Relaxed structures: Ag3Al

Films of Ag3Al with (11-20) faces were cut to different thicknesses. Each has the bulk's composition, and bare surfaces. Indices refer to the conventional cell of the ordered crystal (R-3m). On the cubic axes of the simpler crystal in which Al and Ag aren't told apart, (11-20) is of the type {110}. The in-plane lattice was held at the bulk's, and all atoms relaxed.

Ag3Al (R-3m), relaxed in r2SCAN:
{"group": "R-3m", "cell": {"a": 2.912, "c": 54.985}, "sites": [["Ag", "6c", 0, 0, 0.0649], ["Ag", "6c", 0, 0, 0.1884], ["Ag", "6c", 0, 0, 0.3117], ["Al", "6c", 0, 0, 0.4382]]}

Ag3Al (R-3m), relaxed in PBEsol:
{"group": "R-3m", "cell": {"a": 2.894, "c": 54.215}, "sites": [["Ag", "6c", 0, 0, 0.0648], ["Ag", "6c", 0, 0, 0.1885], ["Ag", "6c", 0, 0, 0.3119], ["Al", "6c", 0, 0, 0.4381]]}

The (11-20) surface of Ag3Al (R-3m), 4.3 Å film, relaxed in r2SCAN:
24
Lattice="18.4048 0.013 0 -0.4643 5.0221 0 0 0 15.8934" pbc="T T F"
Al 12.57 0.31 6.515
Ag 7.833 1.46 6.517
Ag 14.589 2.058 6.509
Ag 3.351 2.977 6.509
Ag 10.107 3.575 6.517
Al 5.371 4.725 6.515
Ag 1.104 0.965 6.568
Ag 16.837 4.07 6.568
Ag 3.568 0.46 7.947
Ag 10.301 1.072 7.947
Ag 17.05 1.562 7.947
Al 5.586 2.22 7.947
Al 12.354 2.815 7.947
Ag 0.89 3.473 7.947
Ag 7.64 3.963 7.947
Ag 14.373 4.575 7.947
Ag 1.104 0.965 9.325
Ag 16.837 4.07 9.325
Al 12.57 0.31 9.379
Ag 7.833 1.46 9.376
Ag 14.589 2.058 9.384
Ag 3.351 2.977 9.384
Ag 10.107 3.575 9.376
Al 5.371 4.725 9.379

The (11-20) surface of Ag3Al (R-3m), 4.3 Å film, relaxed in PBEsol:
24
Lattice="18.1493 0 0 -0.4613 4.9906 0 0 0 15.8934" pbc="T T F"
Al 12.394 0.299 6.501
Ag 7.729 1.466 6.536
Ag 14.389 2.053 6.531
Ag 3.298 2.937 6.531
Ag 9.959 3.525 6.536
Al 5.294 4.692 6.501
Ag 1.09 0.956 6.585
Ag 16.598 4.035 6.585
Ag 3.527 0.434 7.947
Ag 10.166 1.033 7.947
Ag 16.816 1.543 7.947
Al 5.51 2.203 7.947
Al 12.177 2.788 7.947
Ag 0.872 3.448 7.947
Ag 7.522 3.957 7.947
Ag 14.161 4.556 7.947
Ag 1.09 0.956 9.308
Ag 16.598 4.035 9.308
Al 12.394 0.299 9.392
Ag 7.729 1.466 9.358
Ag 14.389 2.053 9.362
Ag 3.298 2.937 9.362
Ag 9.959 3.525 9.358
Al 5.294 4.692 9.392

The (11-20) surface of Ag3Al (R-3m), 5.8 Å film, relaxed in r2SCAN:
32
Lattice="18.4048 0.013 0 -0.4643 5.0221 0 0 0 17.3401" pbc="T T F"
Ag 1.086 0.997 6.595
Ag 7.856 1.437 6.571
Ag 14.657 2.019 6.572
Ag 3.283 3.016 6.572
Ag 10.085 3.598 6.571
Ag 16.854 4.039 6.595
Al 12.591 0.306 6.747
Al 5.35 4.729 6.747
Al 5.569 2.229 7.716
Al 12.371 2.806 7.716
Ag 3.523 0.504 7.856
Ag 10.299 1.088 7.87
Ag 17.067 1.528 7.882
Ag 0.873 3.507 7.882
Ag 7.642 3.948 7.87
Ag 14.418 4.531 7.856
Ag 1.105 0.996 9.458
Ag 7.874 1.436 9.47
Ag 14.65 2.02 9.484
Ag 3.291 3.015 9.484
Ag 10.067 3.599 9.47
Ag 16.835 4.039 9.458
Al 12.603 0.295 9.624
Al 5.337 4.74 9.624
Al 5.582 2.218 10.593
Al 12.359 2.817 10.593
Ag 17.087 1.527 10.745
Ag 0.854 3.508 10.745
Ag 3.515 0.505 10.768
Ag 10.317 1.087 10.769
Ag 7.624 3.948 10.769
Ag 14.425 4.53 10.768

The (11-20) surface of Ag3Al (R-3m), 5.8 Å film, relaxed in PBEsol:
32
Lattice="18.1493 0 0 -0.4613 4.9906 0 0 0 17.3401" pbc="T T F"
Ag 1.073 0.982 6.621
Ag 7.751 1.451 6.588
Ag 14.449 2.014 6.59
Ag 3.239 2.977 6.59
Ag 9.937 3.54 6.588
Ag 16.615 4.009 6.621
Al 12.414 0.29 6.686
Al 5.274 4.7 6.686
Al 5.495 2.216 7.743
Al 12.193 2.775 7.743
Ag 3.488 0.479 7.866
Ag 10.166 1.042 7.879
Ag 16.828 1.514 7.898
Ag 0.859 3.477 7.898
Ag 7.521 3.948 7.879
Ag 14.2 4.512 7.866
Ag 1.09 0.981 9.442
Ag 16.598 4.009 9.442
Ag 7.752 1.453 9.461
Ag 14.43 2.017 9.474
Ag 3.258 2.974 9.474
Ag 9.936 3.537 9.461
Al 12.424 0.279 9.597
Al 5.264 4.711 9.597
Ag 3.469 0.481 10.75
Ag 16.846 1.514 10.719
Al 5.504 2.205 10.654
Al 12.184 2.786 10.654
Ag 0.842 3.477 10.719
Ag 14.219 4.509 10.75
Ag 10.167 1.044 10.752
Ag 7.521 3.946 10.752

The (11-20) surface of Ag3Al (R-3m), 7.2 Å film, relaxed in r2SCAN:
40
Lattice="18.4048 0.013 0 -0.4643 5.0221 0 0 0 18.7868" pbc="T T F"
Ag 7.827 1.471 6.52
Ag 14.614 2.072 6.527
Ag 3.327 2.963 6.527
Ag 10.113 3.565 6.52
Al 12.591 0.321 6.563
Ag 1.09 0.976 6.582
Ag 16.851 4.059 6.582
Al 5.35 4.714 6.563
Ag 3.55 0.445 7.869
Ag 10.307 1.043 7.855
Ag 17.061 1.553 7.913
Al 5.589 2.217 7.897
Al 12.352 2.819 7.897
Ag 0.879 3.482 7.913
Ag 7.633 3.993 7.855
Ag 14.39 4.59 7.869
Al 12.567 0.3 9.393
Ag 1.123 0.969 9.393
Ag 7.897 1.483 9.393
Ag 14.624 2.069 9.393
Ag 3.316 2.966 9.393
Ag 10.043 3.553 9.393
Ag 16.817 4.067 9.393
Al 5.373 4.736 9.393
Ag 3.55 0.445 10.917
Ag 10.307 1.043 10.932
Ag 17.061 1.553 10.874
Al 5.589 2.217 10.89
Al 12.352 2.819 10.89
Ag 0.879 3.482 10.874
Ag 7.633 3.993 10.932
Ag 14.39 4.59 10.917
Al 12.591 0.321 12.224
Ag 1.09 0.976 12.205
Ag 16.851 4.059 12.205
Al 5.35 4.714 12.224
Ag 7.827 1.471 12.267
Ag 14.614 2.072 12.26
Ag 3.327 2.963 12.26
Ag 10.113 3.565 12.267

The (11-20) surface of Ag3Al (R-3m), 7.2 Å film, relaxed in PBEsol:
40
Lattice="18.1493 0 0 -0.4613 4.9906 0 0 0 18.7868" pbc="T T F"
Al 12.416 0.312 6.52
Ag 7.73 1.463 6.548
Ag 9.958 3.528 6.548
Al 5.271 4.678 6.52
Ag 1.078 0.961 6.619
Ag 14.42 2.062 6.553
Ag 3.268 2.928 6.553
Ag 16.61 4.029 6.619
Ag 3.511 0.422 7.886
Ag 10.176 1.02 7.874
Ag 16.825 1.538 7.935
Al 5.509 2.196 7.868
Al 12.179 2.795 7.868
Ag 0.863 3.452 7.935
Ag 7.512 3.971 7.874
Ag 14.177 4.568 7.886
Al 12.395 0.291 9.393
Ag 1.108 0.956 9.393
Ag 7.776 1.475 9.393
Ag 14.408 2.064 9.393
Ag 3.28 2.927 9.393
Ag 9.912 3.516 9.393
Ag 16.58 4.035 9.393
Al 5.293 4.699 9.393
Ag 3.511 0.422 10.901
Ag 10.176 1.02 10.913
Ag 16.825 1.538 10.852
Al 5.509 2.196 10.919
Al 12.179 2.795 10.919
Ag 0.863 3.452 10.852
Ag 7.512 3.971 10.913
Ag 14.177 4.568 10.901
Ag 1.078 0.961 12.168
Ag 7.73 1.463 12.239
Ag 14.42 2.062 12.234
Ag 3.268 2.928 12.234
Ag 9.958 3.528 12.239
Ag 16.61 4.029 12.168
Al 12.416 0.312 12.267
Al 5.271 4.678 12.267
